Orthorhombic InPO4 from first principles

This crystal was built from GaVO4 (P2/m; itself made from SnO2 by substitution) by replacing Ga by In, then replacing V by P.

Our DFT code relaxed the cell in r2SCAN, with our DFT code's soft PAW datasets, plane waves to 500 eV, Gaussian smearing of 0.02 eV. That geometry also served for G0W0@PBE (ABINIT). A copy was also relaxed with PBE (our DFT code).

Computing times, on virtual CPUs of a shared Intel Xeon (Granite Rapids) server
Method | k-points | One run
r2SCAN (our DFT code) | 5×8×5 | 29 s on 1 CPU
r2SCAN (VASP) | 5×8×5 | not given
PBE (our DFT code) | 5×8×5 | 13 s on 1 CPU
mBJ (VASP) | 5×8×5 | not given
PBEsol0 (our DFT code) | 3×5×3 | 27 s on 1 CPU
G0W0@PBE (ABINIT) | 2×4×2 | not given
One run is the wall time to compute the 6-atom cell from scratch, at fixed geometry with those k-points, plus any analysis of its bands, orbitals and charges, which differs between methods.

A machine-learned potential finds that this structure, once disturbed, distorts and gains at least 460 meV per atom. The G0W0@PBE gap is rough, as its k-mesh is coarse. The formation energy's elemental references include orthorhombic P.

The crystal is orthorhombic (Cmmm). Its primitive cell in extended XYZ format, in Å:
6
Lattice="4.5634 0 0.1438 0 2.8714 0 0.1458 0 4.5633" pbc="T T T"
O 1.553 0 1.553
O 3.504 1.436 1.204
O 1.206 1.436 3.503
O 3.156 0 3.155
P 2.355 1.436 2.354
In 0 0 0

Property | Method and value
Band gap (eV) | r2SCAN gives 1.82, G0W0@PBE gives 2.84, PBE gives 0.78
Formation energy (eV/atom) | r2SCAN gives −1.732, PBE gives −1.479
Volume per atom (Å³) | r2SCAN gives 9.96, PBE gives 10.33
Bulk modulus (GPa) | PBE gives 194
Harmonic-mean electron mass (m_e) | r2SCAN gives 0.267, PBE gives 0.224
Harmonic-mean hole mass (m_e) | r2SCAN gives 1.53, PBE gives 1.56

In r2SCAN the gap is direct; the valence edge is mainly O p; the conduction edge is mainly In s, O s and P s. The hybrid PBEsol0 in our DFT code disagrees on the band gap, giving 3.68 eV.

At 0 K, PBE finds it unstable, with imaginary vibration at the zone centre (down to 159i cm⁻¹).